Relaxed structures: Sr2TeSe2

Hydrostatic pressure was applied to Sr2TeSe2. The atoms and the lattice relaxed at each pressure.

Sr2TeSe2 (I4/mmm), unstable to distortion according to a learned potential, relaxed in PBEsol (GPAW):
{"group": "I4/mmm", "cell": {"a": 4.265, "c": 16.331}, "sites": [["Se", "4e", 0, 0, 0.1726], ["Sr", "4e", 0, 0, 0.3664], ["Te", "2a", 0, 0, 0]]}

Sr2TeSe2 (I4/mmm), unstable to distortion according to a learned potential, relaxed in r2SCAN (VASP):
{"group": "I4/mmm", "cell": {"a": 4.331, "c": 16.624}, "sites": [["Se", "4e", 0, 0, 0.1712], ["Sr", "4e", 0, 0, 0.3646], ["Te", "2a", 0, 0, 0]]}

Sr2TeSe2 (I4/mmm), unstable to distortion according to a learned potential, relaxed in AM05 (VASP):
{"group": "I4/mmm", "cell": {"a": 4.289, "c": 16.451}, "sites": [["Se", "4e", 0, 0, 0.1717], ["Sr", "4e", 0, 0, 0.3659], ["Te", "2a", 0, 0, 0]]}

Sr2TeSe2 (I4/mmm), unstable to distortion according to a learned potential, relaxed in rMS-RPBEl (VASP):
{"group": "I4/mmm", "cell": {"a": 4.386, "c": 16.855}, "sites": [["Se", "4e", 0, 0, 0.1695], ["Sr", "4e", 0, 0, 0.3648], ["Te", "2a", 0, 0, 0]]}

Sr2TeSe2 (I4/mmm), unstable to distortion according to a learned potential, relaxed in LAK (VASP):
{"group": "I4/mmm", "cell": {"a": 4.378, "c": 16.834}, "sites": [["Se", "4e", 0, 0, 0.1703], ["Sr", "4e", 0, 0, 0.3635], ["Te", "2a", 0, 0, 0]]}

Sr2TeSe2 (I4/mmm), unstable to distortion according to a learned potential, relaxed in vdW-DF-cx (SIESTA):
{"group": "I4/mmm", "cell": {"a": 4.264, "c": 16.542}, "sites": [["Se", "4e", 0, 0, 0.1745], ["Sr", "4e", 0, 0, 0.368], ["Te", "2a", 0, 0, 0]]}

Sr2TeSe2 (I4/mmm), at 1 GPa, relaxed in HSE06 (VASP):
{"group": "I4/mmm", "cell": {"a": 4.289, "c": 16.441}, "sites": [["Se", "4e", 0, 0, 0.1712], ["Sr", "4e", 0, 0, 0.3651], ["Te", "2a", 0, 0, 0]]}

Sr2TeSe2 (I4/mmm), at 1 GPa, relaxed in PBEsol (GPAW):
{"group": "I4/mmm", "cell": {"a": 4.229, "c": 16.182}, "sites": [["Se", "4e", 0, 0, 0.1734], ["Sr", "4e", 0, 0, 0.3676], ["Te", "2a", 0, 0, 0]]}

Sr2TeSe2 (I4/mmm), at 1 GPa, relaxed in r2SCAN (VASP):
{"group": "I4/mmm", "cell": {"a": 4.294, "c": 16.465}, "sites": [["Se", "4e", 0, 0, 0.172], ["Sr", "4e", 0, 0, 0.3659], ["Te", "2a", 0, 0, 0]]}

Sr2TeSe2 (I4/mmm), at 1 GPa, relaxed in AM05 (VASP):
{"group": "I4/mmm", "cell": {"a": 4.251, "c": 16.287}, "sites": [["Se", "4e", 0, 0, 0.1727], ["Sr", "4e", 0, 0, 0.3671], ["Te", "2a", 0, 0, 0]]}

Sr2TeSe2 (I4/mmm), at 1 GPa, relaxed in rMS-RPBEl (VASP):
{"group": "I4/mmm", "cell": {"a": 4.343, "c": 16.666}, "sites": [["Se", "4e", 0, 0, 0.1706], ["Sr", "4e", 0, 0, 0.366], ["Te", "2a", 0, 0, 0]]}

Sr2TeSe2 (I4/mmm), at 1 GPa, relaxed in LAK (VASP):
{"group": "I4/mmm", "cell": {"a": 4.339, "c": 16.666}, "sites": [["Se", "4e", 0, 0, 0.1711], ["Sr", "4e", 0, 0, 0.3649], ["Te", "2a", 0, 0, 0]]}

Sr2TeSe2 (I4/mmm), at 1 GPa, relaxed in vdW-DF-cx (SIESTA):
{"group": "I4/mmm", "cell": {"a": 4.228, "c": 16.404}, "sites": [["Se", "4e", 0, 0, 0.1753], ["Sr", "4e", 0, 0, 0.3691], ["Te", "2a", 0, 0, 0]]}

Sr2TeSe2 (I4/mmm), at 2 GPa, relaxed in HSE06 (VASP):
{"group": "I4/mmm", "cell": {"a": 4.254, "c": 16.291}, "sites": [["Se", "4e", 0, 0, 0.1721], ["Sr", "4e", 0, 0, 0.3663], ["Te", "2a", 0, 0, 0]]}

Sr2TeSe2 (I4/mmm), at 2 GPa, relaxed in PBEsol (GPAW):
{"group": "I4/mmm", "cell": {"a": 4.197, "c": 16.049}, "sites": [["Se", "4e", 0, 0, 0.1742], ["Sr", "4e", 0, 0, 0.3687], ["Te", "2a", 0, 0, 0]]}

Sr2TeSe2 (I4/mmm), at 2 GPa, relaxed in r2SCAN (VASP):
{"group": "I4/mmm", "cell": {"a": 4.26, "c": 16.323}, "sites": [["Se", "4e", 0, 0, 0.1728], ["Sr", "4e", 0, 0, 0.367], ["Te", "2a", 0, 0, 0]]}

Sr2TeSe2 (I4/mmm), at 2 GPa, relaxed in AM05 (VASP):
{"group": "I4/mmm", "cell": {"a": 4.216, "c": 16.142}, "sites": [["Se", "4e", 0, 0, 0.1735], ["Sr", "4e", 0, 0, 0.3683], ["Te", "2a", 0, 0, 0]]}

Sr2TeSe2 (I4/mmm), at 2 GPa, relaxed in rMS-RPBEl (VASP):
{"group": "I4/mmm", "cell": {"a": 4.306, "c": 16.495}, "sites": [["Se", "4e", 0, 0, 0.1715], ["Sr", "4e", 0, 0, 0.367], ["Te", "2a", 0, 0, 0]]}

Sr2TeSe2 (I4/mmm), at 2 GPa, relaxed in LAK (VASP):
{"group": "I4/mmm", "cell": {"a": 4.305, "c": 16.517}, "sites": [["Se", "4e", 0, 0, 0.1719], ["Sr", "4e", 0, 0, 0.3662], ["Te", "2a", 0, 0, 0]]}

Sr2TeSe2 (I4/mmm), at 2 GPa, relaxed in vdW-DF-cx (SIESTA):
{"group": "I4/mmm", "cell": {"a": 4.199, "c": 16.283}, "sites": [["Se", "4e", 0, 0, 0.176], ["Sr", "4e", 0, 0, 0.37], ["Te", "2a", 0, 0, 0]]}

Sr2TeSe2 (I4/mmm), at 3 GPa, relaxed in HSE06 (VASP):
{"group": "I4/mmm", "cell": {"a": 4.224, "c": 16.16}, "sites": [["Se", "4e", 0, 0, 0.1728], ["Sr", "4e", 0, 0, 0.3673], ["Te", "2a", 0, 0, 0]]}

Sr2TeSe2 (I4/mmm), at 3 GPa, relaxed in PBEsol (GPAW):
{"group": "I4/mmm", "cell": {"a": 4.167, "c": 15.927}, "sites": [["Se", "4e", 0, 0, 0.175], ["Sr", "4e", 0, 0, 0.3697], ["Te", "2a", 0, 0, 0]]}

Sr2TeSe2 (I4/mmm), at 3 GPa, relaxed in r2SCAN (VASP):
{"group": "I4/mmm", "cell": {"a": 4.23, "c": 16.195}, "sites": [["Se", "4e", 0, 0, 0.1735], ["Sr", "4e", 0, 0, 0.3679], ["Te", "2a", 0, 0, 0]]}

Sr2TeSe2 (I4/mmm), at 3 GPa, relaxed in AM05 (VASP):
{"group": "I4/mmm", "cell": {"a": 4.185, "c": 16.01}, "sites": [["Se", "4e", 0, 0, 0.1743], ["Sr", "4e", 0, 0, 0.3693], ["Te", "2a", 0, 0, 0]]}

Sr2TeSe2 (I4/mmm), at 3 GPa, relaxed in rMS-RPBEl (VASP):
{"group": "I4/mmm", "cell": {"a": 4.271, "c": 16.351}, "sites": [["Se", "4e", 0, 0, 0.1724], ["Sr", "4e", 0, 0, 0.3681], ["Te", "2a", 0, 0, 0]]}

Sr2TeSe2 (I4/mmm), at 3 GPa, relaxed in LAK (VASP):
{"group": "I4/mmm", "cell": {"a": 4.274, "c": 16.384}, "sites": [["Se", "4e", 0, 0, 0.1725], ["Sr", "4e", 0, 0, 0.3673], ["Te", "2a", 0, 0, 0]]}

Sr2TeSe2 (I4/mmm), at 3 GPa, relaxed in vdW-DF-cx (SIESTA):
{"group": "I4/mmm", "cell": {"a": 4.17, "c": 16.167}, "sites": [["Se", "4e", 0, 0, 0.1766], ["Sr", "4e", 0, 0, 0.3709], ["Te", "2a", 0, 0, 0]]}

Sr2TeSe2 (I4/mmm), at 4 GPa, relaxed in HSE06 (VASP):
{"group": "I4/mmm", "cell": {"a": 4.196, "c": 16.039}, "sites": [["Se", "4e", 0, 0, 0.1735], ["Sr", "4e", 0, 0, 0.3683], ["Te", "2a", 0, 0, 0]]}

Sr2TeSe2 (I4/mmm), at 4 GPa, relaxed in PBEsol (GPAW):
{"group": "I4/mmm", "cell": {"a": 4.14, "c": 15.815}, "sites": [["Se", "4e", 0, 0, 0.1757], ["Sr", "4e", 0, 0, 0.3706], ["Te", "2a", 0, 0, 0]]}

Sr2TeSe2 (I4/mmm), at 4 GPa, relaxed in r2SCAN (VASP):
{"group": "I4/mmm", "cell": {"a": 4.203, "c": 16.079}, "sites": [["Se", "4e", 0, 0, 0.1741], ["Sr", "4e", 0, 0, 0.3688], ["Te", "2a", 0, 0, 0]]}

Sr2TeSe2 (I4/mmm), at 4 GPa, relaxed in AM05 (VASP):
{"group": "I4/mmm", "cell": {"a": 4.156, "c": 15.891}, "sites": [["Se", "4e", 0, 0, 0.1751], ["Sr", "4e", 0, 0, 0.3703], ["Te", "2a", 0, 0, 0]]}

Sr2TeSe2 (I4/mmm), at 4 GPa, relaxed in rMS-RPBEl (VASP):
{"group": "I4/mmm", "cell": {"a": 4.24, "c": 16.217}, "sites": [["Se", "4e", 0, 0, 0.1731], ["Sr", "4e", 0, 0, 0.369], ["Te", "2a", 0, 0, 0]]}

Sr2TeSe2 (I4/mmm), at 4 GPa, relaxed in LAK (VASP):
{"group": "I4/mmm", "cell": {"a": 4.246, "c": 16.262}, "sites": [["Se", "4e", 0, 0, 0.1732], ["Sr", "4e", 0, 0, 0.3683], ["Te", "2a", 0, 0, 0]]}

Sr2TeSe2 (I4/mmm), at 4 GPa, relaxed in vdW-DF-cx (SIESTA):
{"group": "I4/mmm", "cell": {"a": 4.144, "c": 16.06}, "sites": [["Se", "4e", 0, 0, 0.1772], ["Sr", "4e", 0, 0, 0.3716], ["Te", "2a", 0, 0, 0]]}
